Relaxed structures: K3NaS2O8

One point defect at a time was put into K3NaS2O8: S vacancy; H interstitial. The perfect cell has 28 atoms. Its lattice was held, and the atoms relaxed.

A neutral S vacancy in K3NaS2O8 (P-3m1), 28-atom cell, spin-polarized, relaxed in PBEsol (VASP):
27
Lattice="2.8342 0 4.909 -5.6684 0 0 0 -14.5865 0" pbc="T T T"
Na 0 -14.54 0
K 0 -10.972 0
Na 0 -7.332 0
K 0 -3.577 0
O -4.047 -13.181 0.936
O -1.621 -13.181 0.936
O -4.05 -5.876 0.935
O -1.619 -5.876 0.935
S -2.834 -12.656 1.636
O -2.834 -11.189 1.636
K -2.834 -8.617 1.636
S -2.834 -5.356 1.636
O -2.834 -3.89 1.636
K -2.834 -1.346 1.636
O 0 -8.739 1.872
O 0 -1.403 2.054
O -2.834 -13.181 3.037
O -2.834 -5.876 3.04
K 0 -13.431 3.273
O 0 -10.737 3.273
S 0 -9.271 3.273
K 0 -5.965 3.273
O 0 -3.064 3.273
O -1.055 -1.403 3.882
O 1.055 -1.403 3.882
O -1.213 -8.739 3.973
O 1.213 -8.739 3.973

A neutral H interstitial in K3NaS2O8 (P-3m1), 28-atom cell, spin-polarized, relaxed in PBEsol (VASP):
29
Lattice="2.8342 0 4.909 -5.6684 0 0 0 -14.5865 0" pbc="T T T"
Na -5.511 -7.296 0.085
K -0.087 -10.919 0.224
O -3.739 -5.822 0.931
O -1.313 -5.646 0.941
O -1.727 -13.271 1.045
O -4.151 -13.154 1.035
H -1.091 -2.559 1.218
O -0.436 -1.829 1.158
O -2.826 -11.14 1.374
K -3.066 -1.221 1.502
S -2.909 -12.582 1.649
S -2.555 -5.343 1.706
K -2.797 -8.615 1.775
O -2.654 -3.901 1.995
O 0.01 -8.409 2.078
O -2.517 -6.091 3.004
O -2.923 -12.854 3.116
O 0.187 -10.598 3.099
K -0.119 -13.171 3.328
K 0.294 -5.857 3.31
S -0.052 -2.002 3.349
S 0.055 -9.162 3.373
O 1.037 -0.985 3.531
O -1.335 -1.375 3.843
O -1.194 -8.874 4.136
O 1.228 -8.66 4.158
O 0.251 -3.233 4.178
K -2.432 -3.811 4.647
Na 2.693 -14.558 4.809
